Relaxed structures: NbO2

Hydrostatic pressure was applied to NbO2. The atoms and the lattice relaxed at each pressure.

NbO2 (P42/mnm), at 3 GPa, relaxed in r2SCAN (VASP):
{"group": "P4_2/mnm", "cell": {"a": 4.926, "c": 2.877}, "sites": [["Nb", "2a", 0, 0, 0], ["O", "4f", 0.2136, 0.7864, 0.5]]}

NbO2 (P42/mnm), at 3 GPa, relaxed in PBEsol (VASP):
{"group": "P4_2/mnm", "cell": {"a": 4.901, "c": 2.874}, "sites": [["Nb", "2a", 0, 0, 0], ["O", "4f", 0.2113, 0.7887, 0.5]]}

NbO2 (P42/mnm), at 6 GPa, relaxed in r2SCAN (VASP):
{"group": "P4_2/mnm", "cell": {"a": 4.911, "c": 2.865}, "sites": [["Nb", "2a", 0, 0, 0], ["O", "4f", 0.2138, 0.7862, 0.5]]}

NbO2 (P42/mnm), at 9 GPa, relaxed in r2SCAN (VASP):
{"group": "P4_2/mnm", "cell": {"a": 4.897, "c": 2.85}, "sites": [["Nb", "2a", 0, 0, 0], ["O", "4f", 0.2143, 0.7857, 0.5]]}

NbO2 (P42/mnm), at 9 GPa, relaxed in PBEsol (VASP):
{"group": "P4_2/mnm", "cell": {"a": 4.869, "c": 2.85}, "sites": [["Nb", "2a", 0, 0, 0], ["O", "4f", 0.2119, 0.7881, 0.5]]}

NbO2 (P42/mnm), at 12 GPa, relaxed in r2SCAN (VASP):
{"group": "P4_2/mnm", "cell": {"a": 4.883, "c": 2.838}, "sites": [["Nb", "2a", 0, 0, 0], ["O", "4f", 0.2146, 0.7854, 0.5]]}

NbO2 (P42/mnm), at 12 GPa, relaxed in PBEsol (VASP):
{"group": "P4_2/mnm", "cell": {"a": 4.855, "c": 2.838}, "sites": [["Nb", "2a", 0, 0, 0], ["O", "4f", 0.2122, 0.7878, 0.5]]}
